Relaxed structures: GeSiC

Hydrostatic pressure was applied to GeSiC. The atoms and the lattice relaxed at each pressure.

GeSiC (Ima2), unstable to distortion according to a learned potential, relaxed in SOGGA (VASP):
{"group": "Ima2", "cell": {"a": 2.573, "b": 5.18, "c": 11.921}, "sites": [["C", "4b", 0.25, 0.0776, 0.5923], ["Ge", "4b", 0.25, 0.2343, 0.9346], ["Si", "4b", 0.25, 0.2027, 0.2231]]}

GeSiC (Ima2), at 3 GPa, relaxed in r2SCAN (VASP):
{"group": "Ima2", "cell": {"a": 2.581, "b": 5.233, "c": 11.789}, "sites": [["C", "4b", 0.25, 0.0776, 0.595], ["Ge", "4b", 0.25, 0.2337, 0.9337], ["Si", "4b", 0.25, 0.1934, 0.2212]]}

GeSiC (Ima2), at 3 GPa, relaxed in SOGGA (VASP):
{"group": "Ima2", "cell": {"a": 2.574, "b": 5.034, "c": 11.891}, "sites": [["C", "4b", 0.25, 0.0805, 0.5907], ["Ge", "4b", 0.25, 0.2332, 0.9341], ["Si", "4b", 0.25, 0.2073, 0.2252]]}

GeSiC (Ima2), at 6 GPa, relaxed in r2SCAN (VASP):
{"group": "Ima2", "cell": {"a": 2.574, "b": 5.153, "c": 11.716}, "sites": [["C", "4b", 0.25, 0.0792, 0.594], ["Ge", "4b", 0.25, 0.2315, 0.9337], ["Si", "4b", 0.25, 0.1952, 0.2224]]}

GeSiC (Ima2), at 6 GPa, relaxed in PBEsol (VASP):
{"group": "Ima2", "cell": {"a": 2.568, "b": 5.055, "c": 11.796}, "sites": [["C", "4b", 0.25, 0.08, 0.5915], ["Ge", "4b", 0.25, 0.232, 0.934], ["Si", "4b", 0.25, 0.2037, 0.2245]]}

GeSiC (Ima2), at 6 GPa, relaxed in SOGGA (VASP):
{"group": "Ima2", "cell": {"a": 2.568, "b": 4.931, "c": 11.872}, "sites": [["C", "4b", 0.25, 0.0828, 0.5896], ["Ge", "4b", 0.25, 0.233, 0.9337], ["Si", "4b", 0.25, 0.2117, 0.2267]]}

GeSiC (Ima2), at 9 GPa, relaxed in r2SCAN (VASP):
{"group": "Ima2", "cell": {"a": 2.567, "b": 5.081, "c": 11.665}, "sites": [["C", "4b", 0.25, 0.5807, 0.5931], ["Ge", "4b", 0.25, 0.7304, 0.9336], ["Si", "4b", 0.25, 0.6971, 0.2233]]}

GeSiC (Ima2), at 9 GPa, relaxed in PBEsol (VASP):
{"group": "Ima2", "cell": {"a": 2.563, "b": 4.94, "c": 11.803}, "sites": [["C", "4b", 0.25, 0.5825, 0.5902], ["Ge", "4b", 0.25, 0.7322, 0.9336], ["Si", "4b", 0.25, 0.7087, 0.2262]]}

GeSiC (Ima2), at 9 GPa, relaxed in SOGGA (VASP):
{"group": "Ima2", "cell": {"a": 2.559, "b": 4.857, "c": 11.845}, "sites": [["C", "4b", 0.25, 0.0845, 0.5888], ["Ge", "4b", 0.25, 0.233, 0.9335], ["Si", "4b", 0.25, 0.215, 0.2277]]}
